Relaxed structures: Ca2MgPbGe2

Biaxial strain was applied to Ca2MgPbGe2 in the (110) plane. Positive strain is tensile. The atoms and the rest of the lattice relaxed, so that the only stress is the imposed one.

Ca2MgPbGe2 (P-4m2), -2.4% biaxial strain in the (110) plane, relaxed in PBE:
{"group": "C222", "cell": {"a": 6.966, "b": 7.233, "c": 6.652}, "sites": [["Ca", "2a", 0, 0, 0], ["Ca", "2b", 0, 0.5, 0], ["Ge", "4k", 0.25, 0.25, 0.7408], ["Mg", "2c", 0, 0.5, 0.5], ["Pb", "2d", 0, 0, 0.5]]}

Ca2MgPbGe2 (P-4m2), -1.2% biaxial strain in the (110) plane, relaxed in PBE:
{"group": "C222", "cell": {"a": 7.052, "b": 7.184, "c": 6.734}, "sites": [["Ca", "2a", 0, 0, 0], ["Ca", "2b", 0, 0.5, 0], ["Ge", "4k", 0.25, 0.25, 0.7415], ["Mg", "2c", 0, 0.5, 0.5], ["Pb", "2d", 0, 0, 0.5]]}

Ca2MgPbGe2 (P-4m2), +1.2% biaxial strain in the (110) plane, relaxed in PBE:
{"group": "C222", "cell": {"a": 7.094, "b": 7.223, "c": 6.897}, "sites": [["Ca", "2c", 0, 0.5, 0.5], ["Ca", "2d", 0, 0, 0.5], ["Ge", "4k", 0.25, 0.25, 0.7571], ["Mg", "2b", 0, 0.5, 0], ["Pb", "2a", 0, 0, 0]]}

Ca2MgPbGe2 (P-4m2), +2.4% biaxial strain in the (110) plane, relaxed in PBE:
{"group": "C222", "cell": {"a": 7.052, "b": 7.309, "c": 6.979}, "sites": [["Ca", "2c", 0, 0.5, 0.5], ["Ca", "2d", 0, 0, 0.5], ["Ge", "4k", 0.25, 0.25, 0.7563], ["Mg", "2b", 0, 0.5, 0], ["Pb", "2a", 0, 0, 0]]}

Ca2MgPbGe2 (P-4m2), +2.4% biaxial strain in the (110) plane, other dimensions held, relaxed in PBE:
{"group": "C222", "cell": {"a": 7.137, "b": 7.309, "c": 6.979}, "sites": [["Ca", "2c", 0, 0.5, 0.5], ["Ca", "2d", 0, 0, 0.5], ["Ge", "4k", 0.25, 0.25, 0.7561], ["Mg", "2b", 0, 0.5, 0], ["Pb", "2a", 0, 0, 0]]}
